Relaxed structures: PdAu14In

One point defect at a time was put into PdAu14In: Au vacancy (site 1 of 7); Au vacancy (site 6 of 7); H interstitial. The perfect cell has 32 atoms. Its lattice was held, and the atoms relaxed.

A neutral Au vacancy (site 1 of 7) in PdAu14In (Amm2), 32-atom cell, relaxed in r2SCAN:
{"group": "Pmm2", "cell": {"a": 5.771, "b": 9.609, "c": 10.127}, "sites": [["Au", "1b", 0, 0.5, 0.3299], ["Au", "1d", 0.5, 0.5, 0.3298], ["Au", "1d", 0.5, 0.5, 0.8297], ["Au", "2e", 0.2484, 0, 0.7482], ["Au", "2e", 0.251, 0, 0.2472], ["Au", "2f", 0.2465, 0.5, 0.5849], ["Au", "2f", 0.2472, 0.5, 0.0733], ["Au", "2g", 0, 0.2497, 0.1611], ["Au", "2g", 0, 0.2573, 0.6684], ["Au", "2h", 0.5, 0.2504, 0.6643], ["Au", "2h", 0.5, 0.252, 0.1628], ["Au", "4i", 0.2457, 0.2547, 0.9125], ["Au", "4i", 0.2506, 0.249, 0.4149], ["In", "1a", 0, 0, 0.4992], ["In", "1c", 0.5, 0, 0.9966], ["Pd", "1a", 0, 0, 0.9961], ["Pd", "1c", 0.5, 0, 0.4984]]}

A neutral Au vacancy (site 1 of 7) in PdAu14In (Amm2), 32-atom cell, relaxed in PBEsol:
{"group": "Pmm2", "cell": {"a": 5.717, "b": 9.511, "c": 10.032}, "sites": [["Au", "1b", 0, 0.5, 0.3291], ["Au", "1d", 0.5, 0.5, 0.329], ["Au", "1d", 0.5, 0.5, 0.829], ["Au", "2e", 0.2484, 0, 0.7491], ["Au", "2e", 0.251, 0, 0.2483], ["Au", "2f", 0.2469, 0.5, 0.5837], ["Au", "2f", 0.2476, 0.5, 0.0734], ["Au", "2g", 0, 0.2495, 0.1612], ["Au", "2g", 0, 0.2569, 0.6679], ["Au", "2h", 0.5, 0.25, 0.6643], ["Au", "2h", 0.5, 0.2521, 0.163], ["Au", "4i", 0.2459, 0.2548, 0.9123], ["Au", "4i", 0.2508, 0.2496, 0.4147], ["In", "1a", 0, 0, 0.4999], ["In", "1c", 0.5, 0, 0.9973], ["Pd", "1a", 0, 0, 0.9969], ["Pd", "1c", 0.5, 0, 0.4989]]}

A neutral Au vacancy (site 6 of 7) in PdAu14In (Amm2), 32-atom cell, relaxed in r2SCAN:
31
Lattice="0 -5.7707 0 -9.6091 0 0 0 0 -10.1271" pbc="T T T"
In 0 -2.89 -10.096
Pd 0 -0.007 -10.099
Au -7.209 -4.331 -9.24
Au -2.4 -4.331 -9.24
Au -7.207 -1.433 -9.245
Au -2.402 -1.433 -9.245
Au -4.805 -5.752 -8.35
Au -4.805 -2.905 -8.339
Au 0 -4.349 -7.551
Au 0 -1.447 -7.571
Au -7.144 -5.747 -6.706
Au -2.465 -5.747 -6.706
Au -7.17 -2.9 -6.699
Au -2.439 -2.9 -6.699
Au -4.805 -1.425 -5.876
Pd 0 -2.904 -5.047
In 0 -0.003 -5.04
Au -7.177 -4.324 -4.221
Au -2.433 -4.324 -4.221
Au -7.205 -1.453 -4.211
Au -2.404 -1.453 -4.211
Au -4.805 -5.742 -3.415
Au -4.805 -2.899 -3.41
Au 0 -4.32 -2.496
Au 0 -1.45 -2.523
Au -7.214 -5.769 -1.654
Au -2.395 -5.769 -1.654
Au -7.189 -2.884 -1.668
Au -2.42 -2.884 -1.668
Au -4.805 -4.324 -0.808
Au -4.805 -1.443 -0.809

A neutral Au vacancy (site 6 of 7) in PdAu14In (Amm2), 32-atom cell, relaxed in PBEsol:
31
Lattice="0 -5.7167 0 -9.5109 0 0 0 0 -10.0315" pbc="T T T"
In 0 -2.863 -10.009
Pd 0 -0.005 -10.011
Au -7.132 -4.291 -9.152
Au -2.379 -4.291 -9.152
Au -7.129 -1.418 -9.158
Au -2.382 -1.418 -9.158
Au -4.755 -5.701 -8.268
Au -4.755 -2.875 -8.262
Au 0 -4.305 -7.489
Au 0 -1.432 -7.508
Au -7.075 -5.696 -6.644
Au -2.436 -5.696 -6.644
Au -7.102 -2.871 -6.637
Au -2.408 -2.871 -6.637
Au -4.755 -1.416 -5.815
Pd 0 -2.874 -5.003
In 0 -0.001 -5
Au -7.099 -4.283 -4.178
Au -2.412 -4.283 -4.178
Au -7.129 -1.44 -4.168
Au -2.382 -1.44 -4.168
Au -4.755 -5.694 -3.366
Au -4.755 -2.873 -3.363
Au 0 -4.279 -2.483
Au 0 -1.435 -2.503
Au -7.115 -2.857 -1.653
Au -2.395 -2.857 -1.653
Au -7.142 -5.715 -1.64
Au -2.369 -5.715 -1.64
Au -4.755 -4.285 -0.793
Au -4.755 -1.43 -0.795

A neutral H interstitial in PdAu14In (Amm2), 32-atom cell, relaxed in r2SCAN:
33
Lattice="0 -5.7707 0 -9.6091 0 0 0 0 -10.1271" pbc="T T T"
In -0.02 -2.885 -10.066
Pd -0.03 0 -10.058
Au -7.239 -4.334 -9.216
Au -2.423 -4.332 -9.227
Au -7.239 -1.437 -9.216
Au -2.423 -1.439 -9.227
Au -4.802 -2.885 -8.377
Au -4.827 0 -8.362
Au -0.047 -4.382 -7.569
Au -0.047 -1.389 -7.569
Au -7.091 -2.885 -6.666
Au -2.414 -2.885 -6.672
Au -7.212 0 -6.677
Au -2.432 0 -6.668
H -8.999 -2.885 -6.529
Au -4.792 -4.341 -5.813
Au -4.792 -1.43 -5.813
In -0.021 0 -4.968
Pd -0.039 -2.885 -4.934
Au -7.242 -4.325 -4.142
Au -2.413 -4.323 -4.137
Au -7.242 -1.446 -4.142
Au -2.413 -1.447 -4.137
Au -4.834 -2.885 -3.293
Au -4.83 0 -3.293
Au -0.028 -4.325 -2.436
Au -0.028 -1.445 -2.436
Au -7.225 -2.885 -1.617
Au -2.44 -2.885 -1.622
Au -7.249 0 -1.602
Au -2.418 0 -1.603
Au -4.833 -4.328 -0.768
Au -4.833 -1.442 -0.768

A neutral H interstitial in PdAu14In (Amm2), 32-atom cell, relaxed in PBEsol:
33
Lattice="0 -5.7167 0 -9.5109 0 0 0 0 -10.0315" pbc="T T T"
In -0.019 -2.858 -9.976
Pd -0.027 0 -9.97
Au -7.158 -4.294 -9.129
Au -2.401 -4.293 -9.138
Au -7.158 -1.422 -9.129
Au -2.401 -1.423 -9.138
Au -4.75 -2.858 -8.291
Au -4.777 0 -8.275
Au -0.045 -4.337 -7.503
Au -0.045 -1.38 -7.503
Au -7.028 -2.858 -6.608
Au -2.382 -2.858 -6.608
Au -7.138 0 -6.616
Au -2.408 0 -6.608
H -8.904 -2.858 -6.468
Au -4.745 -4.298 -5.754
Au -4.745 -1.418 -5.754
Pd -0.047 -2.858 -4.877
In -0.022 0 -4.93
Au -7.164 -4.283 -4.105
Au -2.397 -4.284 -4.097
Au -7.164 -1.434 -4.105
Au -2.397 -1.433 -4.097
Au -4.785 -2.858 -3.257
Au -4.783 0 -3.256
Au -0.027 -4.286 -2.418
Au -0.027 -1.43 -2.418
Au -7.148 -2.858 -1.604
Au -2.416 -2.858 -1.605
Au -7.173 0 -1.591
Au -2.394 0 -1.59
Au -4.783 -4.288 -0.755
Au -4.783 -1.429 -0.755
